Relaxed structures: Hf2Zr2RuRh3

The Ru and Rh atoms of Hf2Zr2RuRh3 were arranged in different patterns on the sites that they share. All patterns used one cell of 16 atoms with 8 of these sites, and the atoms and the lattice relaxed.

Hf2Zr2RuRh3 (Pm), Amm2 order with 40% unlike pairs, relaxed in r2SCAN:
{"group": "Pm", "cell": {"a": 3.257, "b": 4.436, "c": 9.916, "beta": 99.39}, "sites": [["Hf", "1a", 0.06, 0, 0.119], ["Hf", "1a", 0.8088, 0, 0.6164], ["Rh", "1a", 0.6684, 0, 0.3372], ["Rh", "1b", 0.33, 0.5, 0.6596], ["Rh", "1b", 0.5591, 0.5, 0.1179], ["Ru", "1a", 0.4415, 0, 0.8835], ["Zr", "1b", 0.1936, 0.5, 0.3877], ["Zr", "1b", 0.9388, 0.5, 0.8787]]}

Hf2Zr2RuRh3 (Pm), Amm2 order with 40% unlike pairs, relaxed in PBEsol:
{"group": "Pm", "cell": {"a": 3.24, "b": 4.405, "c": 9.833, "beta": 99.42}, "sites": [["Hf", "1a", 0.0597, 0, 0.1188], ["Hf", "1a", 0.8086, 0, 0.6161], ["Rh", "1a", 0.6685, 0, 0.3375], ["Rh", "1b", 0.33, 0.5, 0.6597], ["Rh", "1b", 0.5593, 0.5, 0.1185], ["Ru", "1a", 0.4414, 0, 0.8832], ["Zr", "1b", 0.1933, 0.5, 0.3872], ["Zr", "1b", 0.9391, 0.5, 0.8791]]}

Hf2Zr2RuRh3 (Cm), relaxed in r2SCAN:
{"group": "Cm", "cell": {"a": 6.49, "b": 8.879, "c": 9.952, "beta": 99.32}, "sites": [["Hf", "4b", 0.3444, 0.2511, 0.8781], ["Hf", "4b", 0.4717, 0.2496, 0.3877], ["Rh", "2a", 0.0948, 0.5, 0.8843], ["Rh", "2a", 0.2092, 0, 0.3393], ["Rh", "4b", 0.0409, 0.2512, 0.6628], ["Rh", "4b", 0.1539, 0.2487, 0.1153], ["Ru", "2a", 0.0974, 0, 0.8842], ["Ru", "2a", 0.2105, 0.5, 0.3396], ["Zr", "2a", 0.2775, 0, 0.6139], ["Zr", "2a", 0.2779, 0.5, 0.6083], ["Zr", "2a", 0.405, 0.5, 0.1215], ["Zr", "2a", 0.406, 0, 0.1209]]}

Hf2Zr2RuRh3 (Cm), relaxed in PBEsol:
{"group": "Cm", "cell": {"a": 6.459, "b": 8.823, "c": 9.855, "beta": 99.36}, "sites": [["Hf", "4b", 0.3445, 0.2512, 0.8786], ["Hf", "4b", 0.4715, 0.2496, 0.3871], ["Rh", "2a", 0.0944, 0.5, 0.8833], ["Rh", "2a", 0.2091, 0, 0.3392], ["Rh", "4b", 0.0408, 0.2511, 0.6625], ["Rh", "4b", 0.1542, 0.2487, 0.1162], ["Ru", "2a", 0.0975, 0, 0.8844], ["Ru", "2a", 0.2104, 0.5, 0.3395], ["Zr", "2a", 0.2775, 0, 0.6141], ["Zr", "2a", 0.2782, 0.5, 0.6088], ["Zr", "2a", 0.4046, 0.5, 0.1211], ["Zr", "2a", 0.4062, 0, 0.1206]]}

Hf2Zr2RuRh3 (P1), relaxed in PBEsol:
16
Lattice="3.2458 -0.0011 -4.3925 3.2455 -0.0007 4.3922 -1.6201 -9.7345 -0.0003" pbc="T T T"
Hf 1.613 -8.545 -3.308
Hf 3.246 -3.773 -3.294
Rh 0.015 -8.623 -1.085
Rh 3.236 -8.629 -1.113
Zr 1.625 -5.965 -1.098
Rh 1.623 -3.287 -1.1
Ru 4.869 -3.289 -1.097
Zr 3.259 -1.191 -1.086
Hf 1.637 -8.54 1.11
Rh 0.002 -6.457 1.1
Ru 3.248 -6.448 1.095
Hf 3.244 -3.802 1.098
Rh 1.611 -1.114 1.082
Rh 4.881 -1.111 1.114
Zr 1.627 -5.923 3.294
Zr 3.234 -1.196 3.283

Hf2Zr2RuRh3 (Pm), Amm2 order with 20% unlike pairs, relaxed in r2SCAN:
{"group": "Pm", "cell": {"a": 3.285, "b": 4.396, "c": 9.958, "beta": 99.47}, "sites": [["Hf", "1a", 0.0622, 0, 0.124], ["Hf", "1a", 0.8045, 0, 0.6078], ["Rh", "1a", 0.4427, 0, 0.8862], ["Rh", "1b", 0.3328, 0.5, 0.6654], ["Rh", "1b", 0.5561, 0.5, 0.1119], ["Ru", "1a", 0.6693, 0, 0.339], ["Zr", "1b", 0.1938, 0.5, 0.388], ["Zr", "1b", 0.9386, 0.5, 0.8776]]}

Hf2Zr2RuRh3 (Pm), Amm2 order with 20% unlike pairs, relaxed in PBEsol:
{"group": "Pm", "cell": {"a": 3.269, "b": 4.369, "c": 9.862, "beta": 99.51}, "sites": [["Hf", "1a", 0.0619, 0, 0.1236], ["Hf", "1a", 0.805, 0, 0.6088], ["Rh", "1a", 0.4425, 0, 0.8855], ["Rh", "1b", 0.3328, 0.5, 0.6651], ["Rh", "1b", 0.5564, 0.5, 0.1126], ["Ru", "1a", 0.6692, 0, 0.339], ["Zr", "1b", 0.1933, 0.5, 0.3874], ["Zr", "1b", 0.9389, 0.5, 0.8781]]}
